Magnetic moments of KMnVF6 (Imma)

The starting structure is that of CsZnVF6 (Imma), with Zn replaced by Mn, and Cs replaced by K.

Method
VASP relaxed the atoms and the lattice in PBE+U, with PBE PAW potentials (F, K_sv, V_pv, Mn_pv), a 520 eV cutoff, Gaussian smearing of 0.05 eV, U = 3.25 eV on V d, U = 3.9 eV on Mn d and 4×4×4 k-points along the computed cell's own vectors. r2SCAN was run once at that geometry, with no U, from the same starting spins. The spins are collinear and spin–orbit coupling is left out, so no moment has an orbital part. An atom's moment is the part within a sphere round it, so the atoms' moments needn't add up to the cell's. In a test, such moments on V to Ni lay typically 0.2 to 0.4 μB from measured ordered moments. In a test, a search of spin orders like the one below ended with antiparallel spins for three in four known antiferromagnets, and with parallel ones for seven in eight ferromagnets.

Computing times, on virtual CPUs of a shared server
Method | k-points | Work | Runs | Total CPU time
PBE+U (VASP) | 4×4×4 | 1 cell of 18 atoms, relaxed | 6 | 15 h
r2SCAN (VASP) | 4×4×4 | 1 cell of 18 atoms, fixed geometry | 1 | 2.7 h
A total includes any relaxation, mostly from another method's geometry, and further runs for band edges, spin states, other properties or references, whose cells and meshes can differ.

A machine-learned potential finds that the relaxed structure, once disturbed, distorts and gains about 14 meV per atom or more. The PBE+U formation energy is against the pure elements, each relaxed by the same method but with no U on V or Mn. It includes the fitted corrections of Wang et al. (2021) that the Materials Project uses: −0.462 eV for each F, −1.700 eV for each V and −1.668 eV for each Mn. In a test on known compounds, such values lay typically 0.05 eV per atom from measured enthalpies, and over 0.18 in one case of ten. It doesn't show whether the crystal is stable against other compounds.

Results
Property | Method and value
Net spin moment of the 18-atom cell | PBE+U gives 0.00 μB, r2SCAN gives 0.00 μB
Formation energy | PBE+U gives −3.125 eV/atom
Volume | PBE+U gives 17.04 Å³ per atom

In PBE+U the state given has antiparallel spins that cancel, and a gap at the computed k-points. Its spins started with sizes of 3 μB on V and 5 μB on Mn. The crystal was first relaxed from a start with parallel spins, and two other patterns of signs were then tried at that geometry. The lower lay 5 meV per atom of Mn or V below the first state, so it was relaxed in its turn and is the one given. The first had parallel spins, with a net moment of 14.00 μB for this cell. So small a difference leaves the true order open. The relaxation kept the symmetry of the atoms and their starting spins. Any distortions of under 0.02 Å were then averaged out.

Structure
The crystal is orthorhombic (Imma). Its 18-atom cell in extended XYZ format, in Å:
18
Lattice="-3.716 3.8411 5.3727 3.716 -3.8411 5.3727 3.716 3.8411 -5.3727" pbc="T T T"
F 0 5.762 0.563
F 3.716 1.921 1.725
F 2.308 3.533 4.051
F 1.408 4.15 -1.322
F -2.308 3.533 4.051
F 2.308 0.309 4.051
F 3.716 -1.921 4.81
F 0 1.921 3.648
F 1.408 0.309 1.322
F 2.308 -0.309 6.695
F 6.024 0.309 1.322
F 1.408 3.533 1.322
K 0 1.921 6.372
K 3.716 1.921 -0.999
V 0 3.841 0
V 0 0 0
Mn -1.858 1.921 2.686
Mn 1.858 1.921 2.686

Spin moments in μB, in the same order of atoms:
PBE+U: 0.00 0.00 −0.02 0.02 0.02 −0.02 0.00 0.00 −0.02 0.02 0.02 −0.02 0.00 0.00 1.89 −1.89 4.67 −4.67
r2SCAN: 0.00 0.00 −0.02 0.02 0.02 −0.02 0.00 0.00 −0.02 0.02 0.02 −0.02 0.00 0.00 1.86 −1.86 4.61 −4.61